Computed properties of HfTi3C3N (R3m)

The starting structure is that of Ti4C3N (R-3m), with 1/4 of the Ti replaced by Hf in one ordered arrangement.

How was it computed?
The geometry is from PBEsol (VASP, 520 eV cutoff) under symmetry constraints. Values from the machine-learned potential PET-OMat-S follow a separate relaxation.

Computing times, on virtual CPUs of a shared server
Method | k-points | One run
PBEsol (VASP) | 13×13×13 | 5.7 min on 4 CPUs
LAK (VASP) | 13×13×13 | 8.8 min on 6 CPUs
PET-OMat-S | n/a | under 1 s on 1 CPU
One run is the wall time to compute the 8-atom cell from scratch, at fixed geometry with those k-points, plus any analysis of its bands, orbitals and charges, which differs between methods.

The density of states is a broadened average over interpolated bands, and can be 20% or more from the value at the Fermi level itself. The formation energy's elemental references include diamond-cubic C. The k-mesh alone can make changes of about 3% in the density of states, so its trend here is hardly resolved.

Where are the atoms?
The crystal is trigonal (R3m). Its primitive cell in extended XYZ format, in Å:
8
Lattice="-3.09 0 0 -1.545 2.676 0 -1.545 -0.892 -10.0091" pbc="T T T"
C -3.09 0 -7.44
C -1.545 0.892 -4.974
C -3.09 1.784 -2.502
N -3.09 0 -0.078
Ti -3.09 1.784 -6.177
Ti -3.09 0 -3.766
Ti -1.545 0.892 -1.357
Hf -4.635 0.892 -8.738

What does the calculation predict?
Method | Formation energy (eV/atom) | Volume per atom (Å³) | Bulk modulus (GPa) | Density of states at E_F (states/eV per atom)
PBEsol | −1.203 | 10.35 | n/a | 0.18
PET-OMat-S | −1.136 | 10.66 | 248 | n/a

It has no band gap in PBEsol, and the states at the Fermi level are mainly Ti d.

What is known of its stability?
At 0 K, PET-OMat-S finds no imaginary vibration in a supercell of 32 atoms.